Trigonal ZrTaI6 from first principles

ZrTaI6 was derived from ZrVI6 (P-31m) by replacing V by Ta.

Method
r2SCAN+D3(BJ): meta-GGA DFT (VASP), gave the structure
rev-vdW-DF2: plane-wave DFT (VASP), relaxed for itself
mTASK: meta-GGA DFT (VASP), at the r2SCAN+D3(BJ) geometry

Computing times, on virtual CPUs of a shared Intel Xeon server
Method | k-points | One run
r2SCAN+D3(BJ) (VASP) | 6×6×6 | not given
r2SCAN+D3(BJ) (GPAW) | 6×6×6 | 9.2 min on 8 CPUs
rev-vdW-DF2 (VASP) | 6×6×6 | not given
r2SCAN+rVV10 (VASP) | 6×6×6 | not given
mTASK (VASP) | 6×6×6 | not given
One run is the wall time to compute the 8-atom cell from scratch, at fixed geometry with those k-points, plus any analysis of its bands, orbitals and charges, which differs between methods.

A machine-learned potential finds that this structure, once disturbed, distorts and gains at least 8 meV per atom. The formation energy's elemental references include the I2 molecule. mTASK is a more strongly nonlocal form of the meta-GGA TASK, made for the gaps of low-dimensional materials. The density of states is a broadened average over interpolated bands, and can be 20% or more from the value at the Fermi level itself. A review of the runs doubts the band gap, density of states and formation energy from rev-vdW-DF2 (VASP), r2SCAN+D3(BJ) (VASP), r2SCAN+rVV10 (VASP) and mTASK (VASP), as a missing or small moment may come from starting with too little spin, or none.

Properties
Property | r2SCAN+D3(BJ) | rev-vdW-DF2 | mTASK
Formation energy (eV/atom) | −1.011 | −0.964 | n/a
Volume per atom (Å³) | 36.18 | 35.32 | n/a
Density of states at E_F (states/eV per atom) | 0.81 | 0.78 | 0.94

It has no band gap in r2SCAN+D3(BJ), and the states at the Fermi level are mainly Ta d. The hybrid HSE06+D3(BJ) in the program VASP has no result, as it failed a test of convergence.

Structure
Trigonal, P-31m (No. 162), with a = 7.289 Å, c = 6.290 Å
Ta 1b (0, 0, 1/2)
Zr 1a (0, 0, 0)
I 6k (0, 0.3288, 0.258)